Magnetic moments of K2Fe2Zn4O7 (P42/mnm)

The starting structure is that of K2Zn6O7 (P42nm), with the Zn on one of its sites replaced by Fe.

VASP relaxed the atoms and the lattice in PBE+U, with PBE PAW potentials (O, K_sv, Fe_pv, Zn), a 520 eV cutoff, Gaussian smearing of 0.05 eV, U = 5.3 eV on Fe d and 2×2×7 k-points along the computed cell's own vectors. r2SCAN was run once at that geometry, with no U, from the same starting spins. The spins are collinear and spin–orbit coupling is left out, so no moment has an orbital part. An atom's moment is the part within a sphere round it, so the atoms' moments needn't add up to the cell's. In a test, such moments on V to Ni lay typically 0.2 to 0.4 μB from measured ordered moments. In a test, a search of spin orders like the one below ended with antiparallel spins for three in four known antiferromagnets, and with parallel ones for seven in eight ferromagnets.

Computing times, on virtual CPUs of a shared server
Method | k-points | Work | Runs | Total CPU time
PBE+U (VASP) | 2×2×7 | 1 cell of 30 atoms, relaxed | 9 | 11 h
r2SCAN (VASP) | 2×2×7 | 1 cell of 30 atoms, fixed geometry | 1 | 2.6 h
A total includes any relaxation, mostly from another method's geometry, and further runs for band edges, spin states, other properties or references, whose cells and meshes can differ.

The PBE+U formation energy is against the pure elements, each relaxed by the same method but with no U on Fe. It includes the fitted corrections of Wang et al. (2021) that the Materials Project uses: −0.687 eV for each O and −2.256 eV for each Fe. In a test on known compounds, such values lay typically 0.05 eV per atom from measured enthalpies, and over 0.18 in one case of ten. It doesn't show whether the crystal is stable against other compounds.

The crystal is tetragonal (P42/mnm). Its 30-atom cell in JSON:
{"lattice_angstrom": [[11.0054, 0.0, 0.0], [0.0, 11.0054, 0.0], [0.0, 0.0, 3.4024]], "species": ["O", "O", "O", "O", "O", "O", "O", "O", "O", "O", "O", "O", "O", "O", "K", "K", "K", "K", "Fe", "Fe", "Fe", "Fe", "Zn", "Zn", "Zn", "Zn", "Zn", "Zn", "Zn", "Zn"], "fractional": [[0.0019, 0.3116, 0.5009], [0.1884, 0.5019, 0.0009], [0.3116, 0.0019, 0.5009], [0.8116, 0.4981, 0.0009], [0.7004, 0.2996, 0.5009], [0.5, 0.5, 0.0009], [0.2004, 0.2004, 0.0009], [0.2996, 0.7004, 0.5009], [0.7996, 0.7996, 0.0009], [0.9981, 0.6884, 0.5009], [0.4981, 0.8116, 0.0009], [0.0, 0.0, 0.5009], [0.6884, 0.9981, 0.5009], [0.5019, 0.1884, 0.0009], [0.3569, 0.3569, 0.5009], [0.8569, 0.1431, 0.0009], [0.6431, 0.6431, 0.5009], [0.1431, 0.8569, 0.0009], [0.8773, 0.8773, 0.5009], [0.6227, 0.3773, 0.0009], [0.1227, 0.1227, 0.5009], [0.3773, 0.6227, 0.0009], [0.5912, 0.1493, 0.5009], [0.0912, 0.3507, 0.0009], [0.1493, 0.5912, 0.5009], [0.9088, 0.6493, 0.0009], [0.3507, 0.0912, 0.0009], [0.4088, 0.8507, 0.5009], [0.6493, 0.9088, 0.0009], [0.8507, 0.4088, 0.5009]]}

Spin moments in μB, in the same order of atoms:
PBE+U: −0.02 −0.01 −0.01 0.01 0.04 0.00 −0.04 −0.04 0.04 0.02 −0.02 0.00 0.01 0.02 0.00 0.00 0.00 0.00 3.68 3.68 −3.68 −3.68 0.00 0.00 0.00 0.00 0.00 0.00 0.00 0.00
r2SCAN: −0.03 −0.02 −0.02 0.02 0.10 0.00 −0.10 −0.10 0.10 0.03 −0.03 0.00 0.02 0.03 0.00 0.00 0.00 0.00 3.52 3.52 −3.52 −3.52 0.00 0.00 0.01 0.00 0.01 0.00 −0.01 −0.01

Net spin moment of the 30-atom cell: PBE+U gives 0.00 μB, r2SCAN gives 0.00 μB
Formation energy: PBE+U gives −1.662 eV/atom
Volume: PBE+U gives 13.74 Å³ per atom

In PBE+U the state given has antiparallel spins that cancel, and a gap at the computed k-points. Its spins started with sizes of 5 μB on Fe. The crystal was first relaxed from a start with parallel spins, and two other patterns of signs were then tried at that geometry. The lower lay 28 meV per atom of Fe below the first state, so it was relaxed in its turn and is the one given. The first had parallel spins, with a net moment of 16.00 μB for this cell. An order that wasn't tried may lie lower. The relaxation kept the symmetry of the atoms and their starting spins. Any distortions of under 0.02 Å were then averaged out. The crystal started in the space group P42nm and ended in P42/mnm. That change may belong to this one state at 0 K, and need not be seen in a sample.